Relaxed structures: Co7Pt

Biaxial strain was applied to Co7Pt in the (001) plane. Positive strain is tensile. The atoms and the rest of the lattice relaxed, so that the only stress is the imposed one.

Co7Pt (Fm-3m), spin-polarized, relaxed in PBEsol (GPAW):
{"group": "Fm-3m", "cell": {"a": 7.102}, "sites": [["Co", "4b", 0, 0, 0.5], ["Co", "24d", 0, 0.25, 0.25], ["Pt", "4a", 0, 0, 0]]}

Co7Pt (Fm-3m), +1% biaxial strain in the (001) plane, spin-polarized, relaxed in PBEsol (GPAW):
{"group": "I4/mmm", "cell": {"a": 5.072, "c": 7.018}, "sites": [["Co", "2b", 0, 0, 0.5], ["Co", "4c", 0, 0.5, 0], ["Co", "8f", 0.25, 0.25, 0.25], ["Pt", "2a", 0, 0, 0]]}

Co7Pt (Fm-3m), +1% biaxial strain in the (001) plane, spin-polarized, relaxed in r2SCAN (VASP):
{"group": "I4/mmm", "cell": {"a": 5.129, "c": 7.088}, "sites": [["Co", "2b", 0, 0, 0.5], ["Co", "4c", 0, 0.5, 0], ["Co", "8f", 0.25, 0.25, 0.25], ["Pt", "2a", 0, 0, 0]]}

Co7Pt (Fm-3m), +2% biaxial strain in the (001) plane, spin-polarized, relaxed in PBEsol (GPAW):
{"group": "I4/mmm", "cell": {"a": 5.122, "c": 6.934}, "sites": [["Co", "2b", 0, 0, 0.5], ["Co", "4c", 0, 0.5, 0], ["Co", "8f", 0.25, 0.25, 0.25], ["Pt", "2a", 0, 0, 0]]}

Co7Pt (Fm-3m), +2% biaxial strain in the (001) plane, spin-polarized, relaxed in r2SCAN (VASP):
{"group": "I4/mmm", "cell": {"a": 5.18, "c": 6.99}, "sites": [["Co", "2b", 0, 0, 0.5], ["Co", "4c", 0, 0.5, 0], ["Co", "8f", 0.25, 0.25, 0.25], ["Pt", "2a", 0, 0, 0]]}

Co7Pt (Fm-3m), +3% biaxial strain in the (001) plane, spin-polarized, relaxed in PBEsol (GPAW):
{"group": "I4/mmm", "cell": {"a": 5.172, "c": 6.847}, "sites": [["Co", "2b", 0, 0, 0.5], ["Co", "4c", 0, 0.5, 0], ["Co", "8f", 0.25, 0.25, 0.25], ["Pt", "2a", 0, 0, 0]]}

Co7Pt (Fm-3m), +3% biaxial strain in the (001) plane, spin-polarized, relaxed in r2SCAN (VASP):
{"group": "I4/mmm", "cell": {"a": 5.231, "c": 6.884}, "sites": [["Co", "2b", 0, 0, 0.5], ["Co", "4c", 0, 0.5, 0], ["Co", "8f", 0.25, 0.25, 0.25], ["Pt", "2a", 0, 0, 0]]}

Co7Pt (Fm-3m), +3% biaxial strain in the (001) plane, other dimensions held, spin-polarized, relaxed in PBEsol (GPAW):
{"group": "I4/mmm", "cell": {"a": 5.172, "c": 7.102}, "sites": [["Co", "2b", 0, 0, 0.5], ["Co", "4c", 0, 0.5, 0], ["Co", "8f", 0.25, 0.25, 0.25], ["Pt", "2a", 0, 0, 0]]}

Co7Pt (Fm-3m), +3% biaxial strain in the (001) plane, other dimensions held, spin-polarized, relaxed in r2SCAN (VASP):
{"group": "I4/mmm", "cell": {"a": 5.231, "c": 7.182}, "sites": [["Co", "2b", 0, 0, 0.5], ["Co", "4c", 0, 0.5, 0], ["Co", "8f", 0.25, 0.25, 0.25], ["Pt", "2a", 0, 0, 0]]}
